Relaxed structures: Cd4ZnS4Te

One point defect at a time was put into Cd4ZnS4Te: S vacancy (site 4 of 4); Cd vacancy (site 1 of 4); Cd vacancy (site 2 of 4). The perfect cell has 30 atoms. Its lattice was held, and the atoms relaxed.

Cd4ZnS4Te (Cm), relaxed in r2SCAN:
{"group": "Cm", "cell": {"a": 7.224, "b": 4.171, "c": 17.39, "beta": 97.96}, "sites": [["Cd", "2a", 0.2027, 0, 0.6085], ["Cd", "2a", 0.304, 0.5, 0.4116], ["Cd", "2a", 0.4055, 0, 0.2164], ["Cd", "2a", 0.4921, 0.5, 0.9764], ["S", "2a", 0.1424, 0.5, 0.9273], ["S", "2a", 0.2522, 0, 0.7563], ["S", "2a", 0.3529, 0.5, 0.559], ["S", "2a", 0.4543, 0, 0.3625], ["Te", "2a", 0.0465, 0, 0.1397], ["Zn", "2a", 0.0976, 0.5, 0.7924]]}

Cd4ZnS4Te (Cm), relaxed in PBEsol:
{"group": "Cm", "cell": {"a": 7.153, "b": 4.13, "c": 17.259, "beta": 97.94}, "sites": [["Cd", "2a", 0.0082, 0, 0.0242], ["Cd", "2a", 0.0942, 0.5, 0.7827], ["Cd", "2a", 0.1958, 0, 0.588], ["Cd", "2a", 0.2973, 0.5, 0.3914], ["S", "2a", 0.0456, 0.5, 0.6374], ["S", "2a", 0.1472, 0, 0.4409], ["S", "2a", 0.2477, 0.5, 0.2437], ["S", "2a", 0.3577, 0, 0.0727], ["Te", "2a", 0.4536, 0.5, 0.8606], ["Zn", "2a", 0.4026, 0, 0.2084]]}

A neutral S vacancy (site 4 of 4) in Cd4ZnS4Te (Cm), 30-atom cell, relaxed in r2SCAN:
29
Lattice="-6.2561 -3.6119 0 6.2561 -3.6119 0 0 -2.408 17.223" pbc="T T T"
Cd -1.73 -3.823 0.525
Cd 1.73 -3.823 0.525
Cd 0 -6.733 0.556
S -4.179 -4.811 1.138
S 4.179 -4.811 1.138
Zn -4.17 -4.823 3.418
Zn 4.17 -4.823 3.418
Zn 0 -4.826 3.617
S -2.05 -6.006 4.121
S 2.05 -6.006 4.121
S 0 -2.459 4.118
Cd -2.08 -6.018 6.705
Cd 2.08 -6.018 6.705
Cd 0 -2.417 6.703
S 0 -7.232 7.57
S -2.091 -3.61 7.57
S 2.091 -3.61 7.57
Cd 0 -7.229 10.145
Cd -2.088 -3.613 10.145
Cd 2.088 -3.613 10.145
S -4.169 -4.82 11.008
S 0 -4.816 11.001
S 4.169 -4.82 11.008
Cd 0 -4.851 13.55
Cd -4.218 -4.801 13.558
Cd 4.218 -4.801 13.558
Te -2.096 -6.012 14.893
Te 2.096 -6.012 14.893
Te 0 -2.426 14.921

A neutral S vacancy (site 4 of 4) in Cd4ZnS4Te (Cm), 30-atom cell, relaxed in PBEsol:
29
Lattice="-6.1944 -3.5763 0 6.1944 -3.5763 0 0 -2.3842 17.0935" pbc="T T T"
Cd -1.68 -3.8 0.545
Cd 1.68 -3.8 0.545
Cd 0 -6.683 0.557
S -4.132 -4.766 1.114
S 4.132 -4.766 1.114
Zn -4.13 -4.772 3.399
Zn 4.13 -4.772 3.399
Zn 0 -4.772 3.599
S -2.036 -5.947 4.086
S 2.036 -5.947 4.086
S 0 -2.421 4.086
Cd -2.06 -5.955 6.646
Cd 2.06 -5.955 6.646
Cd 0 -2.39 6.647
S 0 -7.157 7.513
S -2.071 -3.572 7.514
S 2.071 -3.572 7.514
Cd 0 -7.158 10.058
Cd -2.067 -3.577 10.06
Cd 2.067 -3.577 10.06
S -4.128 -4.771 10.929
S 0 -4.769 10.921
S 4.128 -4.771 10.929
Cd 0 -4.819 13.434
Cd -4.18 -4.745 13.443
Cd 4.18 -4.745 13.443
Te -2.082 -5.948 14.799
Te 2.082 -5.948 14.799
Te 0 -2.41 14.812

A neutral Cd vacancy (site 1 of 4) in Cd4ZnS4Te (Cm), 30-atom cell, relaxed in r2SCAN:
29
Lattice="-6.2561 -3.6119 0 6.2561 -3.6119 0 0 -2.408 17.223" pbc="T T T"
Cd 0.001 -7.225 0.729
Cd 2.085 -3.613 0.729
S 4.171 -4.92 1.168
S -4.08 -4.764 1.167
S -0.091 -4.764 1.167
Zn 4.171 -4.878 3.461
Zn -4.117 -4.787 3.461
Zn -0.054 -4.787 3.461
S -2.085 -6.031 4.159
S 2.077 -6.016 4.155
S 0.008 -2.404 4.155
Cd -2.085 -6.02 6.68
Cd 2.084 -6.018 6.674
Cd 0.001 -2.406 6.674
S 0.002 -7.224 7.583
S -2.085 -3.608 7.579
S 2.083 -3.612 7.583
Cd 0.003 -7.226 10.095
Cd -2.085 -3.608 10.093
Cd 2.082 -3.614 10.095
S -4.163 -4.819 10.995
S -0.007 -4.819 10.995
S 4.171 -4.808 10.995
Cd -4.063 -4.878 13.492
Cd -0.108 -4.878 13.492
Cd 4.171 -4.692 13.492
Te 2.085 -6.019 14.867
Te 0 -2.407 14.867
Te -2.085 -6.019 15.123

A neutral Cd vacancy (site 1 of 4) in Cd4ZnS4Te (Cm), 30-atom cell, relaxed in PBEsol:
29
Lattice="-6.1944 -3.5763 0 6.1944 -3.5763 0 0 -2.3842 17.0935" pbc="T T T"
Cd 0.001 -7.154 0.702
Cd 2.064 -3.577 0.702
S 4.13 -4.893 1.136
S -4.021 -4.707 1.136
S -0.108 -4.707 1.136
Zn 4.13 -4.812 3.427
Zn -4.092 -4.749 3.427
Zn -0.038 -4.749 3.427
S -2.065 -5.975 4.122
S 2.054 -5.956 4.116
S 0.011 -2.379 4.116
Cd -2.065 -5.962 6.627
Cd 2.062 -5.958 6.619
Cd 0.002 -2.382 6.619
S 0.003 -7.153 7.529
S -2.065 -3.572 7.522
S 2.062 -3.577 7.529
Cd 0.004 -7.155 10.025
Cd -2.065 -3.572 10.019
Cd 2.061 -3.579 10.025
S -4.12 -4.773 10.923
S -0.01 -4.773 10.923
S 4.13 -4.76 10.923
Cd -4.008 -4.837 13.401
Cd -0.122 -4.837 13.401
Cd 4.13 -4.629 13.401
Te 2.064 -5.959 14.769
Te 0.001 -2.383 14.769
Te -2.065 -5.96 15.065

A neutral Cd vacancy (site 2 of 4) in Cd4ZnS4Te (Cm), 30-atom cell, relaxed in r2SCAN:
29
Lattice="-6.2561 -3.6119 0 6.2561 -3.6119 0 0 -2.408 17.223" pbc="T T T"
Cd -0.002 -7.223 0.344
Cd -2.085 -3.616 0.347
Cd 2.088 -3.611 0.344
S -4.182 -4.81 1.207
S 0.011 -4.81 1.207
S 4.171 -4.829 1.207
Zn -4.177 -4.813 3.562
Zn 0.007 -4.813 3.562
Zn 4.171 -4.824 3.562
S -2.085 -6.021 4.178
S 2.086 -6.021 4.193
S 0 -2.409 4.193
Cd -2.085 -6.023 6.765
Cd 2.09 -6.016 6.778
Cd -0.005 -2.404 6.778
S 0.001 -7.219 7.627
S -2.085 -3.617 7.628
S 2.084 -3.607 7.627
Cd -0.102 -7.281 10.202
Cd 2.188 -3.669 10.202
Cd -2.085 -3.496 10.203
S -4.172 -4.815 11.01
S 0.001 -4.815 11.01
S 4.171 -4.816 11.198
Cd -4.172 -4.817 13.509
Cd 0.001 -4.817 13.509
Te -2.085 -6.395 14.718
Te 2.415 -5.832 14.717
Te 5.927 -5.832 14.717

A neutral Cd vacancy (site 2 of 4) in Cd4ZnS4Te (Cm), 30-atom cell, relaxed in PBEsol:
29
Lattice="-6.1944 -3.5763 0 6.1944 -3.5763 0 0 -2.3842 17.0935" pbc="T T T"
Cd -0.005 -7.15 0.317
Cd -2.065 -3.583 0.321
Cd 2.07 -3.574 0.317
S -4.143 -4.761 1.186
S 0.013 -4.761 1.186
S 4.13 -4.783 1.186
Zn -4.137 -4.766 3.532
Zn 0.007 -4.766 3.532
Zn 4.13 -4.777 3.533
S -2.065 -5.961 4.148
S 2.065 -5.962 4.165
S 0 -2.385 4.165
Cd -2.065 -5.963 6.715
Cd 2.068 -5.957 6.729
Cd -0.004 -2.381 6.729
S -0.001 -7.148 7.583
S -2.065 -3.579 7.583
S 2.066 -3.572 7.583
Cd -0.105 -7.211 10.136
Cd 2.17 -3.635 10.136
Cd -2.065 -3.458 10.137
S -4.131 -4.768 10.934
S 0.001 -4.768 10.934
S 4.13 -4.769 11.159
Cd -4.131 -4.77 13.418
Cd 0.001 -4.77 13.418
Te -2.065 -6.364 14.592
Te 2.42 -5.758 14.591
Te 5.84 -5.758 14.591
